Crystal record: EuPd4B4 (P42/n)

The starting structure is that of LaIr4B4 (P42/n), with La replaced by Eu, and Ir replaced by Pd.

VASP relaxed the atoms and the lattice in PBE+U, with PBE PAW potentials (B, Pd, Eu), a 520 eV cutoff, Gaussian smearing of 0.1 eV, U = 6 eV on Eu f and 4×4×7 k-points along the computed cell's own vectors. The spins are collinear and spin–orbit coupling is left out, so no moment has an orbital part. An atom's moment is the part within a sphere round it, so the atoms' moments needn't add up to the cell's. In a test, a search of spin orders like the one below ended with antiparallel spins for three in four known antiferromagnets, and with parallel ones for seven in eight ferromagnets.

Computing times, on virtual CPUs of a shared Intel Xeon server
Method | k-points | Work | Runs | Total CPU time
PBE+U (VASP) | 4×4×7 | 1 cell of 18 atoms, relaxed | 4 | 9.6 h
A total includes any relaxation, mostly from another method's geometry, and further runs for band edges, spin states, other properties or references, whose cells and meshes can differ.

The PBE+U formation energy is against the pure elements, each relaxed by the same method, and has no fitted corrections. In a test on known compounds, such values lay typically 0.05 eV per atom from measured enthalpies, and over 0.18 in one case of ten. It doesn't show whether the crystal is stable against other compounds.

The crystal is tetragonal, P42/n (No. 86, origin choice 1), with a = 7.786 Å, c = 4.045 Å. These and the sites are of the conventional cell, and the computed one has 18 atoms.

Element | Site | Position | Spin moment in PBE+U (μB)
B | 8g | 0.1718, 0.7098, 0.1155 | 0.00
Pd | 8g | 0.1010, 0.3413, 0.1208 | 0.00
Eu | 2b | 0, 0, 1/2 | 6.69

Property | Method and value
Net spin moment of the 18-atom cell | PBE+U gives 14.16 μB
Formation energy | PBE+U gives −0.222 eV/atom
Volume | PBE+U gives 13.62 Å³ per atom

In PBE+U the state given has parallel spins, and no gap or one of under 0.1 eV. Its spins started with sizes of 7 μB on Eu. The crystal was first relaxed from a start with parallel spins, and one other pattern of signs was then tried at that geometry. The first state is the one given. The other had antiparallel spins that cancel, and lay within 1 meV per atom of Eu of it, above or below. So small a difference leaves the true order open. The relaxation kept the symmetry of the atoms and their starting spins. Any distortions of under 0.02 Å were then averaged out.